Relaxed structures: TiP4

In TiP4, a fraction x of the P atoms was replaced by Sb. Every composition used one cell of 5 atoms with 4 of these sites, and the atoms and the lattice relaxed.

TiP4 (Cmmm), relaxed in PBEsol (our DFT code):
{"group": "Cmmm", "cell": {"a": 5.013, "b": 10.137, "c": 3.083}, "sites": [["P", "8p", 0.2203, 0.3584, 0], ["Ti", "2d", 0, 0, 0.5]]}

TiP4 (Cmmm), relaxed in r2SCAN (our DFT code):
{"group": "Cmmm", "cell": {"a": 5.046, "b": 10.196, "c": 3.161}, "sites": [["P", "8p", 0.2187, 0.3576, 0], ["Ti", "2d", 0, 0, 0.5]]}

TiP4 (Cmmm), relaxed in rMS-RPBEl (VASP):
{"group": "Cmmm", "cell": {"a": 5.04, "b": 10.182, "c": 3.179}, "sites": [["P", "8p", 0.2189, 0.3574, 0], ["Ti", "2d", 0, 0, 0.5]]}

TiP4 (Cmmm), relaxed in HSE06 (our DFT code):
{"group": "Cmmm", "cell": {"a": 5.024, "b": 10.149, "c": 3.125}, "sites": [["P", "8p", 0.2193, 0.3579, 0], ["Ti", "2d", 0, 0, 0.5]]}

TiSbP3 (Pm), relaxed in r2SCAN (our DFT code):
{"group": "Pm", "cell": {"a": 5.356, "b": 3.319, "c": 5.73, "beta": 112.05}, "sites": [["P", "1a", 0.1302, 0, 0.717], ["P", "1a", 0.568, 0, 0.7537], ["P", "1a", 0.9195, 0, 0.2918], ["Sb", "1a", 0.4419, 0, 0.2784], ["Ti", "1b", 0.9404, 0.5, 0.9592]]}

TiSbP3 (Pm), relaxed in HSE06 (our DFT code):
{"group": "Pm", "cell": {"a": 5.307, "b": 3.312, "c": 5.702, "beta": 112.19}, "sites": [["P", "1a", 0.1289, 0, 0.7177], ["P", "1a", 0.5709, 0, 0.7548], ["P", "1a", 0.9172, 0, 0.2904], ["Sb", "1a", 0.4399, 0, 0.2771], ["Ti", "1b", 0.9431, 0.5, 0.9601]]}

TiSb2P2 (Amm2), relaxed in r2SCAN (our DFT code):
{"group": "Amm2", "cell": {"a": 3.362, "b": 11.297, "c": 5.68}, "sites": [["P", "4d", 0, 0.1246, 0.2577], ["Sb", "4d", 0, 0.1439, 0.7173], ["Ti", "2b", 0.5, 0, 0.0502]]}

TiSb2P2 (Amm2), relaxed in rMS-RPBEl (VASP):
{"group": "Amm2", "cell": {"a": 3.378, "b": 11.288, "c": 5.675}, "sites": [["P", "4d", 0, 0.1238, 0.2569], ["Sb", "4d", 0, 0.1434, 0.7199], ["Ti", "2b", 0.5, 0, 0.0464]]}

TiSb2P2 (Amm2), relaxed in HSE06 (our DFT code):
{"group": "Amm2", "cell": {"a": 3.327, "b": 11.269, "c": 5.625}, "sites": [["P", "4d", 0, 0.1245, 0.2586], ["Sb", "4d", 0, 0.1446, 0.717], ["Ti", "2b", 0.5, 0, 0.0488]]}

TiSb3P (Pm), relaxed in HSE06 (our DFT code):
{"group": "Pm", "cell": {"a": 6.171, "b": 3.199, "c": 6.455, "beta": 112.61}, "sites": [["P", "1a", 0.1055, 0, 0.7356], ["Sb", "1a", 0.4133, 0, 0.2584], ["Sb", "1a", 0.5659, 0, 0.7449], ["Sb", "1a", 0.9072, 0, 0.2962], ["Ti", "1b", 0.0081, 0.5, 0.9649]]}

TiSb4 (Cmmm), relaxed in r2SCAN (our DFT code):
{"group": "Cmmm", "cell": {"a": 6.553, "b": 12.885, "c": 3.166}, "sites": [["Sb", "8p", 0.234, 0.368, 0], ["Ti", "2d", 0, 0, 0.5]]}

TiSb4 (Cmmm), relaxed in rMS-RPBEl (VASP):
{"group": "Cmmm", "cell": {"a": 6.542, "b": 12.866, "c": 3.161}, "sites": [["Sb", "8p", 0.2339, 0.3681, 0], ["Ti", "2d", 0, 0, 0.5]]}

TiSb4 (Cmmm), relaxed in HSE06 (our DFT code):
{"group": "Cmmm", "cell": {"a": 6.616, "b": 12.896, "c": 3.082}, "sites": [["Sb", "8p", 0.2336, 0.3674, 0], ["Ti", "2d", 0, 0, 0.5]]}
